Crystal record: HfAuSn (F-43m)

This crystal was built from HfIrSn (F-43m) by replacing Ir by Au.

We optimised the atoms and lattice with plane-wave r2SCAN in our DFT code, keeping the symmetry. For comparison we relaxed it with the hybrid HSE06 (our DFT code).

Computing times, on virtual CPUs of a shared AMD EPYC server
Method | k-points | One run
r2SCAN (our DFT code) | 10×10×10 | 28 s on 1 CPU
SCAN (VASP) | 10×10×10 | not given
HISS+SOC (our DFT code) | 8×8×8 | 2 min on 12 CPUs
HSE06 (our DFT code) | 8×8×8 | 36 s on 4 CPUs
One run is the wall time to compute the 3-atom cell from scratch, at fixed geometry with those k-points, plus any analysis of its bands, orbitals and charges, which differs between methods.

The plasma energy is the unscreened one, from the bands' slopes on the Fermi surface, which was sampled on a fine grid of its own, and not on the k-mesh. It is not the plasmon's energy, which is shifted by transitions between bands. Among metals that have been measured, Drude fits to optical data mostly come within 10% of such values for simple and noble metals. They are up to about 40% lower for transition metals and their compounds, and lower still for strongly correlated ones. Spin-orbit coupling can matter with Au and Hf: in tests on metals with 5d elements, it lowered the plasma energy by 5% typically and 17% at most. The product ρλ of resistivity and mean free path follows from the Fermi surface alone, which was sampled on a fine grid of its own, and not on the k-mesh. It assumes one mean free path λ for all electrons, and gives neither ρ nor λ by itself. The smaller it is, the less resistivity a thin film's or wire's surfaces add. As a guide to real films it is rough: among metals that have been measured, fits to resistivity against thickness match it for some, and are larger for most, at times tenfold. Spin-orbit coupling can matter with Au and Hf: in tests on W and Pt, it raised ρλ by 10 to 25%. HSE06 tends to make a metal's bands too wide and its moments too large, so a GGA is often nearer to measurement.

The crystal is cubic, F-43m (No. 216), with a = 6.465 Å. Its sites are Sn 4b (0, 0, 1/2); Hf 4a (0, 0, 0); Au 4c (1/4, 1/4, 1/4).

At 0 K, PBEsol in our DFT code finds an imaginary vibration in a supercell of 192 atoms, which may only come from too few k-points, though PBEsol in the program VASP finds no imaginary vibration at the zone centre.

Property | Method and value
Formation energy (eV/atom) | r2SCAN gives −0.273, HSE06 gives −0.269
Volume per atom (Å³) | r2SCAN gives 22.52, HSE06 gives 22.47
Drude plasma energy (mean over directions), in eV | r2SCAN gives 4.41
Resistivity times mean free path, ρλ (mean over directions), in 10⁻¹⁶ Ω m² | r2SCAN gives 13.4

It has no band gap in r2SCAN. It has none in HISS+SOC or HSE06 either. SCAN in the program VASP disagrees on the formation energy, giving −0.450 eV/atom.